Relaxed structures: Lu2Zr3Al3

In Lu2Zr3Al3, every Lu atom was replaced by Sc or Y. Each began in the structure of Lu2Zr3Al3, and the atoms and the lattice relaxed within its symmetry.

Sc2Zr3Al3 (Amm2), held on the lattice of Lu2Zr3Al3, relaxed in PBE (VASP):
{"group": "Amm2", "cell": {"a": 5.041, "b": 6.286, "c": 11.073}, "sites": [["Al", "2a", 0, 0, 0.8349], ["Al", "4e", 0.5, 0.2358, 0.4223], ["Sc", "2a", 0, 0, 0.3325], ["Sc", "2b", 0.5, 0, 0.6696], ["Zr", "2b", 0.5, 0, 0.1618], ["Zr", "4d", 0, 0.2386, 0.0782]]}
